Monoclinic Li3MnNi4O8 from first principles

The starting structure is Materials Project mp-756870.

Method
VASP relaxed the atoms and the lattice in PBE+U, with PBE PAW potentials (Li_sv, O, Mn_pv, Ni_pv), a 520 eV cutoff, Gaussian smearing of 0.05 eV, U = 3.9 eV on Mn d, U = 6.2 eV on Ni d and 5×5×5 k-points along the computed cell's own vectors. r2SCAN was run once at that geometry, with no U, from the same starting spins. The spins are collinear and spin–orbit coupling is left out, so no moment has an orbital part. An atom's moment is the part within a sphere round it, so the atoms' moments needn't add up to the cell's. In a test, such moments on V to Ni lay typically 0.2 to 0.4 μB from measured ordered moments. In a test, a search of spin orders like the one below ended with antiparallel spins for three in four known antiferromagnets, and with parallel ones for seven in eight ferromagnets.

Computing times, on virtual CPUs of a shared server
Method | k-points | Work | Runs | Total CPU time
PBE+U (VASP) | 5×5×5 | 1 cell of 16 atoms, relaxed | 16 | 4.8 h
r2SCAN (VASP) | 5×5×5 | 1 cell of 16 atoms, fixed geometry | 1 | 38 min
A total includes any relaxation, mostly from another method's geometry, and further runs for band edges, spin states, other properties or references, whose cells and meshes can differ.

In a metal, r2SCAN tends to overstate moments. The PBE+U formation energy is against the pure elements, each relaxed by the same method but with no U on Mn or Ni. It includes the fitted corrections of Wang et al. (2021) that the Materials Project uses: −0.687 eV for each O, −1.668 eV for each Mn and −2.541 eV for each Ni. In a test on known compounds, such values lay typically 0.05 eV per atom from measured enthalpies, and over 0.18 in one case of ten. It doesn't show whether the crystal is stable against other compounds.

Results
Net spin moment of the 16-atom cell: PBE+U gives 0.00 μB, r2SCAN gives 0.00 μB
Formation energy: PBE+U gives −1.657 eV/atom
Volume: PBE+U gives 8.98 Å³ per atom

In PBE+U the state given has antiparallel spins that cancel, and no gap or one of under 0.1 eV. Its spins started with sizes of 5 μB on Mn and 3 μB on Ni. The crystal was first relaxed from a start with parallel spins, and two other patterns of signs were then tried at that geometry. The lower lay 18 meV per atom of Mn or Ni below the first state, so it was relaxed in its turn and is the one given. The first had parallel spins, with a net moment of 10.00 μB for this cell. An order that wasn't tried may lie lower. The relaxation kept the symmetry of the atoms and their starting spins. Any distortions of under 0.02 Å were then averaged out.

Structure
The crystal is monoclinic, C2/m (No. 12), with a = 10.196 Å, b = 5.861 Å, c = 5.887 Å, β = 125.2°. These and the sites are of the conventional cell, and the computed one has 16 atoms.

Element | Site | Position | Spin moment in PBE+U (μB) | Spin moment in r2SCAN (μB)
Li | 4f | 1/4, 1/4, 1/2 | 0.00 | 0.00
Li | 2c | 0, 0, 1/2 | 0.00 | 0.00
O | 4i | 0.7351, 0, 0.2253 | 0.01 | −0.04
O | 8j | 0.0014, 0.2657, 0.2357 | −0.05 | −0.06
O | 4i | 1/4, 0, 0.2310 | 0.10 | 0.02
Mn | 2b | 0, 1/2, 0 | 3.12 | 2.91
Ni | 2d | 0, 1/2, 1/2 | −1.72 | −1.54
Ni | 2a | 0, 0, 0 | 1.75 | 1.63
Ni | 4e | 1/4, 1/4, 0 | −1.60 | −1.36